Relaxed structures: IrInO4

One point defect at a time was put into IrInO4: In vacancy; Ir-on-In antisite; Ir vacancy. The perfect cell has 24 atoms. Its lattice was held, and the atoms relaxed.

IrInO4 (I41md), relaxed in vdW-DF-cx (SIESTA):
{"group": "I4_1md", "cell": {"a": 6.575, "c": 6.599}, "sites": [["In", "4a", 0, 0, 0.4989], ["Ir", "4a", 0, 0, 0.9908], ["O", "8b", 0, 0.1866, 0.7671], ["O", "8b", 0, 0.1996, 0.228]]}

A neutral In vacancy in IrInO4 (I41md), 24-atom cell, relaxed in r2SCAN (VASP):
23
Lattice="0 0 6.5463 -6.5875 0 0 0 -6.5875 0" pbc="T T T"
O 0 -5.355 0.214
O 0 -1.232 0.214
O -4.583 0 1.531
O -2.004 0 1.531
O -5.339 -3.294 1.649
In -3.294 -3.294 1.644
O -1.249 -3.294 1.649
Ir 0 0 1.557
O 0 -5.194 2.965
O 0 -1.394 2.965
Ir 0 -3.294 3.145
In -3.294 0 3.346
O -3.294 -4.56 3.389
O -3.294 -2.028 3.389
O -5.275 -3.294 4.738
O -1.313 -3.294 4.738
Ir -3.294 -3.294 4.859
O -4.63 0 5.202
O -1.957 0 5.202
O -3.294 -4.604 6.419
O -3.294 -1.983 6.419
In 0 -3.294 6.451
Ir -3.294 0 6.454

A neutral In vacancy in IrInO4 (I41md), 24-atom cell, relaxed in PBEsol (VASP):
23
Lattice="0 0 6.5408 -6.5647 0 0 0 -6.5647 0" pbc="T T T"
O 0 -5.339 0.206
O 0 -1.225 0.206
O -4.566 0 1.527
O -1.998 0 1.527
In -3.282 -3.282 1.639
Ir 0 0 1.561
O -5.324 -3.282 1.655
O -1.241 -3.282 1.655
O 0 -5.182 2.963
O 0 -1.383 2.963
Ir 0 -3.282 3.144
O -3.282 -4.536 3.39
O -3.282 -2.028 3.39
In -3.282 0 3.356
O -5.26 -3.282 4.726
O -1.305 -3.282 4.726
Ir -3.282 -3.282 4.855
O -4.615 0 5.197
O -1.95 0 5.197
O -3.282 -4.585 6.408
In 0 -3.282 6.445
O -3.282 -1.98 6.408
Ir -3.282 0 6.46

A neutral In vacancy in IrInO4 (I41md), 24-atom cell, relaxed in vdW-DF-cx (SIESTA):
23
Lattice="0 0 6.5994 -6.575 0 0 0 -6.575 0" pbc="T T T"
O 0 -5.36 0.214
O 0 -1.215 0.214
O -4.573 0 1.534
O -2.002 0 1.534
In -3.287 -3.287 1.648
Ir 0 0 1.579
O -5.342 -3.287 1.674
O -1.233 -3.287 1.674
O 0 -5.197 2.997
O 0 -1.378 2.997
Ir 0 -3.287 3.163
O -3.287 -4.533 3.427
O -3.287 -2.042 3.427
In -3.287 0 3.389
O -5.264 -3.287 4.755
O -1.311 -3.287 4.755
Ir -3.287 -3.287 4.895
O -4.633 0 5.262
O -1.942 0 5.262
O -3.287 -4.59 6.456
In 0 -3.287 6.489
O -3.287 -1.985 6.456
Ir -3.287 0 6.513

A neutral Ir-on-In antisite in IrInO4 (I41md), 24-atom cell, relaxed in r2SCAN (VASP):
24
Lattice="0 0 6.5463 -6.5875 0 0 0 -6.5875 0" pbc="T T T"
In 0 -3.294 0.02
O -4.6 0 1.466
O -1.987 0 1.466
Ir 0 0 1.554
O -5.359 -3.294 1.747
In -3.294 -3.294 1.657
O -1.229 -3.294 1.747
O 0 -5.332 3.249
O 0 -1.256 3.249
In -3.294 0 3.229
Ir 0 -3.294 3.276
O -3.294 -4.548 3.391
O -3.294 -2.039 3.391
O -5.257 -3.294 4.828
O -1.33 -3.294 4.828
Ir -3.294 -3.294 4.875
Ir 0 0 4.915
O -4.63 0 4.966
O -1.958 0 4.966
O -3.294 -4.602 6.422
O -3.294 -1.986 6.422
O 0 -5.413 6.503
O 0 -1.175 6.503
Ir -3.294 0 6.457

A neutral Ir-on-In antisite in IrInO4 (I41md), 24-atom cell, relaxed in PBEsol (VASP):
24
Lattice="0 0 6.5408 -6.5647 0 0 0 -6.5647 0" pbc="T T T"
In 0 -3.282 0.022
O -4.583 0 1.456
O -1.982 0 1.456
Ir 0 0 1.553
In -3.282 -3.282 1.653
O -5.345 -3.282 1.756
O -1.219 -3.282 1.756
O 0 -5.32 3.246
O 0 -1.245 3.246
In -3.282 0 3.223
Ir 0 -3.282 3.279
O -3.282 -4.528 3.393
O -3.282 -2.037 3.393
O -5.243 -3.282 4.819
O -1.321 -3.282 4.819
Ir -3.282 -3.282 4.873
Ir 0 0 4.909
O -4.612 0 4.966
O -1.953 0 4.966
O -3.282 -4.583 6.409
O -3.282 -1.982 6.409
Ir -3.282 0 6.449
O 0 -5.402 6.497
O 0 -1.163 6.497

A neutral Ir-on-In antisite in IrInO4 (I41md), 24-atom cell, relaxed in vdW-DF-cx (SIESTA):
24
Lattice="0 0 6.5994 -6.575 0 0 0 -6.575 0" pbc="T T T"
In 0 -3.287 0.029
O -4.59 0 1.454
O -1.985 0 1.454
Ir 0 0 1.559
In -3.287 -3.287 1.663
O -5.36 -3.287 1.795
O -1.215 -3.287 1.795
In -3.287 0 3.241
O 0 -5.329 3.279
Ir 0 -3.287 3.317
O 0 -1.246 3.279
O -3.287 -4.528 3.435
O -3.287 -2.047 3.435
O -5.252 -3.287 4.86
Ir -3.287 -3.287 4.913
O -1.323 -3.287 4.86
O -4.623 0 5.011
O -1.952 0 5.011
Ir 0 0 4.958
O -3.287 -4.59 6.456
O -3.287 -1.985 6.456
Ir -3.287 0 6.496
O 0 -5.415 6.554
O 0 -1.16 6.554

A neutral Ir vacancy in IrInO4 (I41md), 24-atom cell, relaxed in r2SCAN (VASP):
23
Lattice="0 0 6.5463 -6.5875 0 0 0 -6.5875 0" pbc="T T T"
In -6.58 -3.482 0.05
O -6.361 -1.506 0.059
O -6.05 -5.586 0.255
O -5.031 -6.22 0.908
O -2.295 -6.495 1.318
In -3.29 -3.105 1.617
O -1.271 -3.573 1.728
O -5.376 -3.429 1.87
In -2.704 -6.43 3.306
O -3.315 -4.44 3.337
Ir -0.039 -3.428 3.267
O -0.338 -1.615 3.327
O -3.292 -1.884 3.357
O -0.222 -5.232 3.509
O -4.423 -6.488 4.755
O -5.294 -3.31 4.761
Ir -3.338 -3.192 4.821
O -1.405 -3.363 4.899
In -6.452 -0.322 4.986
O -1.876 -6.41 5.201
Ir -3.424 -6.417 6.37
O -3.441 -4.457 6.368
O -3.424 -1.854 6.353

A neutral Ir vacancy in IrInO4 (I41md), 24-atom cell, relaxed in PBEsol (VASP):
23
Lattice="0 0 6.5408 -6.5647 0 0 0 -6.5647 0" pbc="T T T"
In -0.027 -3.461 0.063
O -6.272 -1.497 0.061
O -6.031 -5.57 0.237
O -5.009 -6.187 0.885
O -2.28 -6.507 1.312
In -3.308 -3.073 1.621
O -1.295 -3.57 1.747
O -5.386 -3.439 1.884
In -2.592 -6.39 3.303
O -3.315 -4.423 3.343
Ir -0.069 -3.423 3.283
O -0.358 -1.595 3.31
O -3.298 -1.864 3.375
O -0.267 -5.246 3.503
O -4.369 -6.443 4.732
O -5.297 -3.304 4.757
Ir -3.347 -3.18 4.816
O -1.407 -3.343 4.89
In -6.39 -0.337 4.96
O -1.842 -6.392 5.225
O -3.422 -1.845 6.334
Ir -3.4 -6.395 6.357
O -3.42 -4.435 6.36

A neutral Ir vacancy in IrInO4 (I41md), 24-atom cell, relaxed in vdW-DF-cx (SIESTA):
23
Lattice="0 0 6.5994 -6.575 0 0 0 -6.575 0" pbc="T T T"
In -0.056 -3.584 0.033
O -6.313 -1.586 0.16
O -6.078 -5.702 0.346
O -4.946 -6.193 0.948
O -2.233 -6.503 1.279
In -3.321 -2.99 1.613
O -1.324 -3.663 1.773
O -5.407 -3.488 1.895
In -2.53 -6.344 3.305
Ir -0.077 -3.446 3.284
O -0.375 -1.607 3.288
O -3.365 -4.389 3.37
O -3.34 -1.811 3.406
O -0.239 -5.256 3.562
O -4.381 -6.39 4.792
O -5.324 -3.269 4.782
Ir -3.365 -3.148 4.834
O -1.431 -3.328 4.897
In -6.371 -0.477 5.052
O -1.812 -6.336 5.272
Ir -3.381 -6.355 6.4
O -3.432 -4.394 6.403
O -3.414 -1.804 6.35
